Relaxed structures: Ga5Al3P6As2

In Ga5Al3P6As2, one Al atom in 6 (next to 3 As and 1 P) was replaced by Zn or Pb. All runs used one cell of 32 atoms, in which the atoms and the lattice relaxed.

Zn substituting for Al (next to 3 As and 1 P) in Ga5Al3P6As2 (Cm), 1 in 6, relaxed in r2SCAN:
32
Lattice="6.4643 1.9328 0.0071 0 7.7313 -0.0002 4.1284 -1.9331 13.3814" pbc="T T T"
Ga 0.013 3.865 0.02
Ga 0.016 7.73 0.019
P 2.353 3.871 0.432
P 2.356 7.725 0.428
Ga 2.943 1.932 1.651
Ga 2.942 5.799 1.667
P 5.284 1.932 2.073
P 5.285 5.8 2.076
Al 5.873 3.865 3.31
Al 5.874 7.732 3.314
P 1.755 1.932 3.695
P 1.754 5.801 3.713
Ga 2.361 0.007 4.939
Ga 2.355 3.859 4.933
P 4.677 3.869 5.362
P 4.685 7.73 5.369
Al 5.245 1.938 6.61
Al 5.242 5.795 6.625
As 7.632 1.92 7.068
As 7.636 5.814 7.067
Al 8.206 3.866 8.448
Zn 8.196 7.732 8.491
As 4.146 1.927 8.805
As 4.127 5.803 8.795
Ga 4.777 -0.02 10.149
Ga 4.764 3.882 10.132
P 7.092 0.001 10.536
P 7.091 3.863 10.535
Ga 7.67 1.917 11.767
Ga 7.674 5.812 11.761
P 10.013 1.931 12.175
P 10.018 5.798 12.17

Zn substituting for Al (next to 3 As and 1 P) in Ga5Al3P6As2 (Cm), 1 in 6, relaxed in PBEsol:
32
Lattice="6.4506 1.9279 0.0069 0.0002 7.7107 -0.0001 4.1189 -1.9277 13.3586" pbc="T T T"
Ga 0.015 3.854 0.019
Ga 0.017 7.71 0.019
P 2.347 3.861 0.431
P 2.351 7.705 0.426
Ga 2.937 1.926 1.647
Ga 2.936 5.784 1.663
P 5.271 1.927 2.065
P 5.272 5.785 2.068
Al 5.862 3.855 3.303
Al 5.863 7.712 3.307
P 1.754 1.927 3.688
P 1.753 5.786 3.704
Ga 2.355 0.007 4.928
Ga 2.35 3.849 4.922
P 4.666 3.859 5.349
P 4.673 7.709 5.357
Al 5.234 1.934 6.597
Al 5.232 5.779 6.614
As 7.62 1.904 7.058
As 7.625 5.81 7.057
Al 8.183 3.856 8.434
Zn 8.175 7.712 8.481
As 4.138 1.921 8.793
As 4.108 5.788 8.78
Ga 4.769 -0.022 10.137
Ga 4.755 3.874 10.119
P 7.08 0.001 10.515
P 7.075 3.853 10.523
Ga 7.654 1.911 11.749
Ga 7.659 5.798 11.743
P 9.996 5.783 12.15
P 9.99 1.927 12.155

Pb substituting for Al (next to 3 As and 1 P) in Ga5Al3P6As2 (Cm), 1 in 6, relaxed in r2SCAN:
32
Lattice="6.5029 1.965 0.0004 0.003 7.8498 0.0121 4.1315 -1.9401 13.4611" pbc="T T T"
Ga 0.026 7.846 0.04
Ga 0.018 3.944 0.051
P 2.363 3.964 0.484
P 2.375 7.821 0.458
Ga 2.963 1.957 1.612
Ga 2.949 5.899 1.725
P 5.307 1.964 2.077
P 5.311 5.905 2.111
Al 5.897 3.925 3.305
Al 5.894 7.867 3.338
P 1.758 1.946 3.636
P 1.739 5.905 3.763
Ga 2.376 0.037 4.909
Ga 2.365 3.886 4.85
P 4.657 3.931 5.355
P 4.703 7.868 5.416
Al 5.215 2.003 6.632
Al 5.25 5.869 6.604
As 7.627 5.621 6.925
As 7.609 2.175 6.99
Al 8.257 3.922 8.52
Pb 8.199 7.81 8.459
As 4.171 1.99 8.877
As 4.404 5.936 8.907
Ga 4.812 3.937 10.225
Ga 4.769 0.062 10.269
P 7.146 3.938 10.621
P 7.033 0.053 10.861
Ga 7.718 2.029 11.929
Ga 7.712 5.885 11.891
P 10.056 1.999 12.299
P 10.073 5.917 12.258

Pb substituting for Al (next to 3 As and 1 P) in Ga5Al3P6As2 (Cm), 1 in 6, relaxed in PBEsol:
32
Lattice="6.4841 1.962 0.0007 0.0052 7.8307 0.0121 4.1192 -1.9342 13.4353" pbc="T T T"
Ga 0.031 7.826 0.043
Ga 0.022 3.934 0.053
P 2.358 3.953 0.482
P 2.372 7.802 0.455
Ga 2.956 1.951 1.602
Ga 2.944 5.885 1.721
P 5.29 1.962 2.07
P 5.298 5.892 2.105
Al 5.882 3.917 3.299
Al 5.88 7.851 3.33
P 1.757 1.94 3.623
P 1.738 5.895 3.755
Ga 2.357 3.876 4.829
Ga 2.374 0.04 4.895
P 4.64 3.925 5.341
P 4.695 7.85 5.407
Al 5.195 2.003 6.618
Al 5.226 5.855 6.596
As 7.607 5.582 6.908
As 7.589 2.2 6.972
Pb 8.151 7.793 8.412
Al 8.244 3.916 8.537
As 4.173 1.985 8.87
As 4.364 5.921 8.893
Ga 4.794 3.932 10.214
Ga 4.757 0.058 10.257
P 7.121 3.932 10.618
P 7.027 0.052 10.821
Ga 7.7 2.022 11.907
Ga 7.697 5.874 11.869
P 10.047 5.905 12.241
P 10.031 1.997 12.281
